Relaxed structures: Sn2Ge7Si

One point defect at a time was put into Sn2Ge7Si: Ge vacancy (site 6 of 7); Li interstitial. The perfect cell has 30 atoms. Its lattice was held, and the atoms relaxed.

Sn2Ge7Si (Cm), relaxed in PBE (VASP):
{"group": "Cm", "cell": {"a": 7.249, "b": 4.185, "c": 17.235, "beta": 98.06}, "sites": [["Ge", "2a", 0.0058, 0, 0.0174], ["Ge", "2a", 0.0544, 0, 0.1631], ["Ge", "2a", 0.1953, 0, 0.5862], ["Ge", "2a", 0.2439, 0, 0.7318], ["Ge", "2a", 0.3467, 0.5, 0.54], ["Ge", "2a", 0.4029, 0, 0.209], ["Ge", "2a", 0.452, 0, 0.3556], ["Si", "2a", 0.2993, 0.5, 0.3978], ["Sn", "2a", 0.0969, 0.5, 0.7909], ["Sn", "2a", 0.1528, 0.5, 0.9583]]}

A neutral Ge vacancy (site 6 of 7) in Sn2Ge7Si (Cm), 30-atom cell, relaxed in PBE (VASP):
29
Lattice="-6.278 -3.6246 0 6.278 -3.6246 0 2.0927 1.2082 17.0644" pbc="T T T"
Ge 2.093 -3.624 0.447
Ge -2.078 -3.629 0.459
Ge 6.281 -3.609 0.459
Ge -1.878 -3.746 2.977
Ge 1.902 -3.735 2.961
Ge 6.28 -3.378 2.977
Ge -2.087 -1.208 3.476
Ge 2.095 -1.204 3.476
Ge -0.002 -4.834 5.835
Ge -2.09 -1.207 5.983
Ge 2.095 -1.207 5.983
Si 2.087 -6.035 6.683
Si 0.002 -2.424 6.683
Si 4.19 -2.414 6.688
Ge 2.059 -6.025 9.144
Ge -0.003 -2.454 9.144
Ge 4.204 -2.405 9.147
Ge -2.111 -3.621 9.95
Ge -0.006 -0.018 9.95
Ge 2.098 -3.622 9.964
Ge -2.108 -3.622 12.461
Ge 2.093 -3.624 12.475
Ge -0.006 -0.015 12.461
Sn -0.013 -4.84 13.506
Sn -2.094 -1.217 13.526
Sn 2.084 -1.205 13.526
Sn 0.024 -4.819 16.411
Sn 4.181 -4.824 16.429
Sn 2.098 -1.217 16.429

A neutral Li interstitial in Sn2Ge7Si (Cm), 30-atom cell, relaxed in PBE (VASP):
31
Lattice="-6.278 -3.6246 0 6.278 -3.6246 0 2.0927 1.2082 17.0644" pbc="T T T"
Ge -2.075 -3.674 0.358
Ge 2.111 -3.675 0.358
Ge 0.018 -0.05 0.362
Ge -2.074 -3.673 2.844
Ge 2.113 -3.675 2.844
Ge 0.022 -0.048 2.848
Ge 0.021 -4.878 3.603
Ge -2.067 -1.254 3.602
Ge 2.116 -1.258 3.603
Ge 0.016 -4.871 6.101
Ge 2.12 -1.266 6.101
Ge -2.055 -1.247 6.101
Si -4.156 -2.46 6.739
Si 0.03 -2.46 6.804
Si 4.215 -2.459 6.804
Ge -4.163 -2.464 9.144
Ge 0.023 -2.463 9.228
Ge 4.209 -2.463 9.228
Ge -2.056 -3.675 9.997
Ge 2.12 -3.658 9.997
Ge 0.017 -0.05 9.998
Li -4.157 -2.46 11.705
Ge -2.008 -3.702 12.518
Ge 2.121 -3.603 12.518
Ge -0.028 -0.077 12.519
Sn 0.058 -4.893 13.586
Sn -2.093 -1.269 13.585
Sn 2.122 -1.218 13.586
Sn 0.018 -4.884 16.444
Sn -2.077 -1.26 16.443
Sn 2.11 -1.258 16.444
